Orthorhombic Pb2CGe from first principles

This crystal was built from Si2CGe (Fmm2; itself made from Si by substitution) by replacing Si by Pb.

The geometry is from r2SCAN (VASP, 520 eV cutoff) under symmetry constraints. Single-point runs followed with the hybrid HSE06 (VASP). Values from PBEsol (VASP) and the machine-learned potential SevenNet-0 follow a separate relaxation.

Computing times, on virtual CPUs of a shared Intel Xeon server
Method | k-points | One run
r2SCAN (VASP) | 11×11×11 | not given
r2SCAN (GPAW) | 11×11×11 | 7.9 min on 8 CPUs
PBEsol (VASP) | 11×11×11 | not given
HSE06 (VASP) | 10×10×10 | not given
SevenNet-0 | n/a | under 1 s on 1 CPU
One run is the wall time to compute the 4-atom cell from scratch, at fixed geometry with those k-points, plus any analysis of its bands, orbitals and charges, which differs between methods. HSE06 (VASP) takes its exact exchange from every second k-point along each axis.

The cell's proportions changed by 68% as it relaxed. A machine-learned potential finds that this structure, once disturbed, distorts and gains at least 5 meV per atom. The formation energy's elemental references include diamond-cubic C. The Fermi velocity is from interpolated bands, which at times puts it 10 to 20% too low. HSE06 tends to make a metal's bands too wide and its moments too large, so a GGA is often nearer to measurement. The density of states is a broadened average over interpolated bands, and can be 20% or more from the value at the Fermi level itself.

The crystal is orthorhombic (Fmm2). Its primitive cell in fractional coordinates:
a, b, c = 3.218, 5.172, 7.169 Å; α, β, γ = 86°, 102.97°, 108.13°
C 0.8224 0.6447 0
Pb 0.8541 0.9634 0.7447
Pb 0.1094 0.9634 0.2553
Ge 0.2142 0.4284 0

Formation energy (eV/atom): r2SCAN gives 0.578, PBEsol gives 0.641, SevenNet-0 gives 0.663
Volume per atom (Å³): r2SCAN gives 27.63, PBEsol gives 26.87, SevenNet-0 gives 28.92
Density of states at E_F (states/eV per atom): r2SCAN gives 0.32, HSE06 gives 0.27, PBEsol gives 0.34
Highest phonon at Γ (cm⁻¹): PBEsol gives 690, SevenNet-0 gives 554
Mean Fermi velocity (10⁵ m/s): r2SCAN gives 7.6, HSE06 gives 9.1, PBEsol gives 7.2

It has no band gap in r2SCAN. It has none in HSE06 either.

At 0 K, PBEsol finds almost no stiffness against one strain. In r2SCAN it is unstable against its elements.